Re3Pt12Cu (P4/mmm)

Re3Pt12Cu was derived from Mn3Pt12Cu (P4/mmm) by replacing Mn by Re.

How was it computed?
We optimised the atoms and lattice with plane-wave r2SCAN in our DFT code, keeping the symmetry. For comparison we relaxed it with the hybrid HSE06 (our DFT code), PBEsol (our DFT code) and the machine-learned potential SevenNet-0.

Computing times, on virtual CPUs of a shared AMD EPYC server
Method | k-points | One run
r2SCAN (our DFT code) | 8×8×2 | 1.9 min on 1 CPU
PBEsol (our DFT code) | 8×8×2 | 61 s on 1 CPU
MN15-L (VASP) | 8×8×2 | not given
r2SCAN+rVV10 (our DFT code) | 8×8×2 | 33 s on 2 CPUs
HSE06 (our DFT code) | 8×8×2 | 74 s on 8 CPUs
SevenNet-0 | n/a | under 1 s on 1 CPU
One run is the wall time to compute the 16-atom cell from scratch, at fixed geometry with those k-points, plus any analysis of its bands, orbitals and charges, which differs between methods.

HSE06 tends to make a metal's bands too wide and its moments too large, so a GGA is often nearer to measurement. The density of states is a broadened average over interpolated bands, and can be 20% or more from the value at the Fermi level itself.

Where are the atoms?
data_Re3Pt12Cu
_symmetry_space_group_name_H-M 'P4/mmm'
_symmetry_Int_Tables_number 123
_cell_length_a 3.903
_cell_length_b 3.903
_cell_length_c 15.651
_cell_angle_alpha 90
_cell_angle_beta 90
_cell_angle_gamma 90
loop_
_atom_site_label
_atom_site_fract_x
_atom_site_fract_y
_atom_site_fract_z
Re1 0 0 0
Re2 0 0 0.2562
Cu1 0 0 0.5
Pt1 0.5 0.5 0
Pt2 0.5 0.5 0.5
Pt3 0.5 0.5 0.2509
Pt4 0 0.5 0.1256
Pt5 0 0.5 0.3752

What does the calculation predict?
Property | r2SCAN | HSE06 | PBEsol | SevenNet-0
Formation energy (eV/atom) | 0.027 | 0.013 | 0.010 | −0.086
Volume per atom (Å³) | 14.90 | 14.77 | 14.69 | 15.18
Bulk modulus (GPa) | 286 | n/a | 299 | 266
Density of states within 0.4 eV of E_F (states/eV per atom) | 1.10 | 0.84 | 1.14 | n/a
Shear modulus (GPa) | 101 | n/a | 111 | 46
Debye temperature from elasticity (K) | 300 | n/a | 314 | 207

It has no band gap in r2SCAN, and the states at the Fermi level are mainly Pt d and Re d. It has none in HSE06 either.

What is known of its stability?
At 0 K, PBEsol finds no imaginary vibration at the zone centre, though SevenNet-0 finds it unstable, with imaginary vibration in a supercell of 64 atoms (down to 44i cm⁻¹). In r2SCAN it is unstable against its elements.